Computed properties of CaGa2Se4 (P-42m)

This crystal was derived from ZnGa2Se4 (P-42m) by replacing Zn by Ca.

Method
The geometry is from HSE06 (our DFT code, 420 eV cutoff) under symmetry constraints. Single-point runs followed with G0W0@r2SCAN (VASP). Values from r2SCAN (our DFT code) follow a separate relaxation.

Computing times, on virtual CPUs of a shared AMD EPYC server
Method | k-points | One run
HSE06 (our DFT code) | 5×5×4 | 1.7 min on 2 CPUs
HSE06 (VASP) | 3×3×3 | not given
r2SCAN (our DFT code) | 5×5×4 | 54 s on 1 CPU
r2SCAN+D3(BJ) (VASP) | 5×5×4 | not given
TM (VASP) | 5×5×4 | not given
HISS (our DFT code) | 3×3×3 | 77 s on 1 CPU
G0W0@r2SCAN (VASP) | 3×3×3 | not given
evGW0@r2SCAN (VASP) | 2×2×2 | not given
One run is the wall time to compute the 7-atom cell from scratch, at fixed geometry with those k-points, plus any analysis of its bands, orbitals and charges, which differs between methods. Semilocal runs correct the energies, forces and stresses of HSE06 (VASP) and HISS (our DFT code) for a coarse k-mesh, and a single run's time leaves them out.

The G0W0@r2SCAN gap is rough, as its basis and k-mesh aren't fully converged.

Structure
The crystal is tetragonal (P-42m). Its primitive cell in POSCAR format:
CaGa2Se4
1.0
5.4894 0 0
0 5.4894 0
0 0 6.7832
Ca Ga Se
1 2 4
Direct
0 0 0
0.5 0 0.5
0 0.5 0.5
0.267 0.267 0.2853
0.267 0.733 0.7147
0.733 0.733 0.2853
0.733 0.267 0.7147

Ca has 4 Se at 2.84 Å; Ga has 4 Se at 2.43 Å.

Properties
Property | Method and value
Band gap (eV) | HSE06 gives 1.94, G0W0@r2SCAN gives 2.44, r2SCAN gives 1.42
Formation energy (eV/atom) | HSE06 gives −1.039, r2SCAN gives −1.055
Volume per atom (Å³) | HSE06 gives 29.20, r2SCAN gives 28.96
Harmonic-mean electron mass (m_e) | r2SCAN gives 0.215
Highest TO phonon at Γ (cm⁻¹) | HSE06 gives 282, r2SCAN gives 279

In HSE06 the gap is indirect; the conduction edge is mainly Ga s and Se s. The self-consistent evGW0@r2SCAN in the program VASP gives a band gap of 2.56 eV.

Stability
At 0 K, HSE06 finds no imaginary vibration at the zone centre, though PBEsol in our DFT code finds almost no stiffness against one strain.